Relaxed structures: NbWSe2S2

One point defect at a time was put into NbWSe2S2: Se vacancy (next to 3 W); Nb vacancy; W vacancy. The perfect cell has 24 atoms. Its lattice was held, and the atoms relaxed.

A neutral Se vacancy (next to 3 W) in NbWSe2S2 (P3m1), 24-atom cell, relaxed in PBE+D3(BJ) (VASP):
{"group": "P3m1", "cell": {"a": 6.574, "c": 12.338}, "sites": [["Nb", "1a", 0, 0, 0.5105], ["Nb", "3d", 0.0008, 0.5004, 0.5108], ["S", "1a", 0, 0, 0.8651], ["S", "1c", "2/3", "1/3", 0.6354], ["S", "3d", 0.0076, 0.5038, 0.8691], ["S", "3d", 0.1664, 0.3328, 0.6358], ["Se", "1c", "2/3", "1/3", 0.3688], ["Se", "3d", 0.1665, 0.3331, 0.3682], ["Se", "3d", 0.5011, 0.0021, 0.127], ["W", "1c", "2/3", "1/3", 0.9892], ["W", "3d", 0.1606, 0.3212, 0.9903]]}

A neutral Nb vacancy in NbWSe2S2 (P3m1), 24-atom cell, relaxed in PBE+D3(BJ) (VASP):
{"group": "P3m1", "cell": {"a": 6.574, "c": 12.338}, "sites": [["Nb", "3d", 0.013, 0.5065, 0.5191], ["S", "1a", 0, 0, 0.8658], ["S", "1c", "2/3", "1/3", 0.64], ["S", "3d", 0.1618, 0.3235, 0.6339], ["S", "3d", 0.5, 0.0001, 0.8651], ["Se", "1a", 0, 0, 0.1253], ["Se", "1c", "2/3", "1/3", 0.3798], ["Se", "3d", 0.1762, 0.3524, 0.3665], ["Se", "3d", 0.5005, 0.0011, 0.1248], ["W", "1c", "2/3", "1/3", 0.987], ["W", "3d", 0.1667, 0.3335, 0.9875]]}

A neutral W vacancy in NbWSe2S2 (P3m1), 24-atom cell, relaxed in PBE+D3(BJ) (VASP):
{"group": "P3m1", "cell": {"a": 6.574, "c": 12.338}, "sites": [["Nb", "1b", "1/3", "2/3", 0.514], ["Nb", "3d", 0.3369, 0.1684, 0.5131], ["S", "1a", 0, 0, 0.6362], ["S", "1b", "1/3", "2/3", 0.8652], ["S", "3d", 0.0008, 0.5004, 0.639], ["S", "3d", 0.3285, 0.1642, 0.8689], ["Se", "1a", 0, 0, 0.3719], ["Se", "1b", "1/3", "2/3", 0.116], ["Se", "3d", 0.0015, 0.5008, 0.3706], ["Se", "3d", 0.3451, 0.1725, 0.1285], ["W", "3d", 0.5079, 0.0157, 0.9821]]}
